Relaxed structures: LaGeSi

Films of LaGeSi with (100) faces were cut to different thicknesses. Each has the bulk's composition, and bare surfaces. The in-plane lattice was held at the bulk's, and all atoms relaxed.

The (100) surface of LaGeSi (I-4m2), 4.3 Å film, relaxed in PBE:
12
Lattice="4.288 0 0 0 15.0746 0 0 0 15.144" pbc="T T F"
La 2.144 14.492 6.102
La 0 4.429 6.297
Ge 0 12.354 6.492
Si 2.144 6.528 6.734
Ge 2.144 2.496 7.164
Si 0 1.157 7.273
Si 2.144 8.695 7.871
Ge 0 10.033 7.98
Si 0 14.065 8.41
Ge 2.144 4.817 8.652
La 2.144 11.966 8.847
La 0 6.955 9.041

The (100) surface of LaGeSi (I-4m2), 6.4 Å film, relaxed in PBE:
18
Lattice="4.288 0 0 0 15.0746 0 0 0 17.2879" pbc="T T F"
Ge 0 9.994 6.072
Si 2.144 6.393 6.421
Ge 0 12.536 6.406
Si 2.144 8.775 6.656
La 2.144 14.805 6.744
La 0 4.081 6.753
Si 0 1.005 8.644
Ge 2.144 2.522 8.644
Ge 2.144 5.33 8.644
La 0 7.627 8.644
La 2.144 11.249 8.644
Si 0 13.613 8.644
La 0 4.081 10.535
La 2.144 14.805 10.544
Si 2.144 8.775 10.632
Si 2.144 6.393 10.867
Ge 0 12.536 10.882
Ge 0 9.994 11.216

The (100) surface of LaGeSi (I-4m2), 8.6 Å film, relaxed in PBE:
24
Lattice="4.288 0 0 0 15.0746 0 0 0 19.4319" pbc="T T F"
Ge 0 9.912 6.087
Ge 0 12.45 6.448
La 2.144 14.697 6.535
Si 2.144 6.432 6.587
La 0 4.17 6.738
Si 2.144 8.786 6.946
Si 0 1.161 8.134
Ge 2.144 2.437 8.47
Si 0 13.831 8.546
Ge 2.144 5.188 8.729
La 2.144 11.31 8.733
La 0 7.611 8.884
La 2.144 0.074 10.548
La 0 3.773 10.699
Ge 0 12.726 10.703
Si 2.144 6.294 10.886
Ge 0 9.974 10.962
Si 2.144 8.698 11.297
Si 0 1.249 12.486
La 2.144 11.708 12.694
Si 0 13.969 12.845
La 0 7.16 12.897
Ge 2.144 4.912 12.984
Ge 2.144 2.375 13.345
